Crystal record: Sn2Ge3 (R3m)

The starting structure is that of Ge (Fd-3m), with 2/5 of the Ge replaced by Sn in one ordered arrangement.

How was it computed?
Our DFT code relaxed the cell in r2SCAN, with our DFT code's soft PAW datasets, plane waves to 500 eV, Gaussian smearing of 0.1 eV. A copy was also relaxed with PBEsol (our DFT code).

Computing times, on virtual CPUs of a shared AMD EPYC server
Method | k-points | One run
r2SCAN (our DFT code) | 8×8×8 | 3.9 min on 1 CPU
PBEsol (our DFT code) | 8×8×8 | 2.1 min on 1 CPU
r2SCAN-L (VASP) | 8×8×8 | not given
HSE12 (our DFT code) | 5×5×5 | 1.7 min on 6 CPUs
HSE06 (our DFT code) | 8×8×8 | 2.2 min on 16 CPUs
One run is the wall time to compute the 10-atom cell from scratch, at fixed geometry with those k-points, plus any analysis of its bands, orbitals and charges, which differs between methods.

For the thermal conductivity, force constants were fitted to randomly displaced supercells, with k-meshes of their own, for the phonons' Boltzmann equation with three-phonon, four-phonon and isotope scattering. The crystal is perfect, ordered and at its 0 K volume, and conduction and scattering by electrons are left out. With r2SCAN or PBEsol, half of about 90 measured crystals came within a fifth and nine in ten within a factor of 2, not counting the softest and most anharmonic, for which no value is given. Where a gap was too narrow for Born charges, long-range dipole forces are left out, which in tests changed a value by up to about 10%. A random alloy can conduct several times less than an ordered one, and tens of times less if its masses differ widely. A learned potential lacks long-range dipole forces, and is typically 10 to 25% from DFT.

Where are the atoms?
The crystal is trigonal (R3m). Its primitive cell in JSON:
{"lattice_angstrom": [[2.1377, 3.7026, 0.0], [-2.1377, 3.7026, 0.0], [0.0, -2.4684, 17.4478]], "species": ["Ge", "Ge", "Ge", "Ge", "Ge", "Ge", "Sn", "Sn", "Sn", "Sn"], "fractional": [[0.6491, 0.6491, 0.9474], [0.2478, 0.2478, 0.7434], [0.8465, 0.8465, 0.5395], [0.7995, 0.7995, 0.3984], [0.4521, 0.4521, 0.3563], [0.405, 0.405, 0.2151], [0.0, 0.0, 0.9999], [0.5985, 0.5985, 0.7956], [0.1972, 0.1972, 0.5916], [0.0543, 0.0543, 0.1628]]}

What does the calculation predict?
Property | r2SCAN | PBEsol
Formation energy (eV/atom) | 0.045 | 0.040
Volume per atom (Å³) | 27.62 | 27.46
Mean lattice thermal conductivity at 300 K (W/(m K)) | 21.5 | 17.6
Bulk modulus (GPa) | n/a | 54

It has no band gap in r2SCAN, and the states at the Fermi level are mainly Ge p and Sn p. It has none in HSE06 either. The machine-learned potential PET-OMAD-S disagrees on the mean lattice thermal conductivity at 300 K, giving 11.3 W/(m K).

What is known of its stability?
At 0 K, r2SCAN finds no imaginary vibration at the zone centre. In r2SCAN it is unstable against its elements.